Crystal record: Cs4KRb3Hg4Te4 (P222)

Cs4KRb3Hg4Te4 was modelled from CsRbHgTe (F-43m) by rearranging the Rb and Cs atoms into a pattern of space group P4222, then replacing 25% of the Rb by K in an ordered pattern.

VASP relaxed the cell in HSE06, with PBE PAW potentials (K_sv, Rb_sv, Te_GW, Cs_sv, Hg), a 450 eV cutoff, Gaussian smearing of 0.02 eV, 25% exact exchange screened at 0.2 1/Å, and energies, forces and stresses corrected to twice the k-points along each axis by r2SCAN's change. A copy was also relaxed with r2SCAN (VASP).

Computing times, on virtual CPUs of a shared Intel Xeon server
Method | k-points | One run
HSE06 (VASP) | 2×2×2 | 7.4 min on 16 CPUs
r2SCAN (VASP) | 3×3×3 | 6.2 min on 6 CPUs
mTASK (VASP) | 3×3×3 | 33 min on 2 CPUs
revM06 (VASP) | 2×2×2 | 5 min on 16 CPUs
One run is the wall time to compute the 16-atom cell from scratch, at fixed geometry with those k-points, plus any analysis of its bands, orbitals and charges, which differs between methods. Semilocal runs correct the energies, forces and stresses of HSE06 (VASP) for a coarse k-mesh, and a single run's time leaves them out.

Spin-orbit coupling is left out of the properties listed below, though the crystal holds Hg and Te. The HSE06 k-mesh is coarse, which can put its gap about 0.05 eV off.

Method | Band gap (eV) | Formation energy (eV/atom) | Volume per atom (Å³) | Harmonic-mean hole mass (m_e)
HSE06 | 2.45 | −0.833 | 43.54 | n/a
r2SCAN | 2.21 | −0.916 | 42.43 | 0.86

In HSE06 the valence edge is mainly Te p. revM06 typically makes a semiconductor's gap 1.3 eV too wide. The hybrid revM06 in the program VASP disagrees on the band gap, giving 3.69 eV. mTASK in the program VASP disagrees on the band gap, giving 3.60 eV.

At 0 K, the machine-learned potential MACE-MPA-0 finds a vibration that is very soft or unstable.

data_Cs4KRb3Hg4Te4
_symmetry_space_group_name_H-M 'P222'
_symmetry_Int_Tables_number 16
_cell_length_a 8.822
_cell_length_b 8.884
_cell_length_c 8.888
_cell_angle_alpha 90
_cell_angle_beta 90
_cell_angle_gamma 90
loop_
_atom_site_label
_atom_site_fract_x
_atom_site_fract_y
_atom_site_fract_z
K1 0.5 0.5 0.5
Rb1 0.5 0 0
Cs1 0 0.5 0
Cs2 0 0 0.5
Te1 0.7355 0.2451 0.255
Rb2 0 0 0
Cs3 0 0.5 0.5
Rb3 0.5 0 0.5
Cs4 0.5 0.5 0
Hg1 0.2682 0.2447 0.2563